Re2AuGa (P4/mmm)

This crystal was modelled from Re2AgAl (P4/mmm; itself made from MnZn by substitution) by replacing Al by Ga, then replacing Ag by Au.

Structure relaxed by r2SCAN in the program VASP. Relaxed separately: the machine-learned potential PET-OMat-S.

Computing times, on virtual CPUs of a shared server
Method | k-points | One run
r2SCAN (VASP) | 12×12×5 | 3.8 min on 1 CPU
PET-OMat-S | n/a | under 1 s on 1 CPU
One run is the wall time to compute the 4-atom cell from scratch, at fixed geometry with those k-points, plus any analysis of its bands, orbitals and charges, which differs between methods.

A machine-learned potential finds that this structure, once disturbed, distorts and gains at least 195 meV per atom. The density of states is a broadened average over interpolated bands, and can be 20% or more from the value at the Fermi level itself. The Fermi velocity is from interpolated bands, which at times puts it 10 to 20% too low.

data_Re2AuGa
_symmetry_space_group_name_H-M 'P4/mmm'
_symmetry_Int_Tables_number 123
_cell_length_a 3.006
_cell_length_b 3.006
_cell_length_c 6.615
_cell_angle_alpha 90
_cell_angle_beta 90
_cell_angle_gamma 90
loop_
_atom_site_label
_atom_site_fract_x
_atom_site_fract_y
_atom_site_fract_z
Ga1 0.5 0.5 0.5
Au1 0.5 0.5 0
Re1 0 0 0.2765

Property | r2SCAN | PET-OMat-S
Formation energy (eV/atom) | 0.508 | 0.494
Volume per atom (Å³) | 14.94 | 15.31
Bulk modulus (GPa) | n/a | 227
Density of states at E_F (states/eV per atom) | 0.74 | n/a
Mean Fermi velocity (10⁵ m/s) | 4.8 | n/a

It has no band gap in r2SCAN, and the states at the Fermi level are mainly Re d.

At 0 K, PET-OMat-S finds it unstable, with imaginary vibration in a supercell of 16 atoms (down to 75i cm⁻¹). In r2SCAN it is unstable against its elements.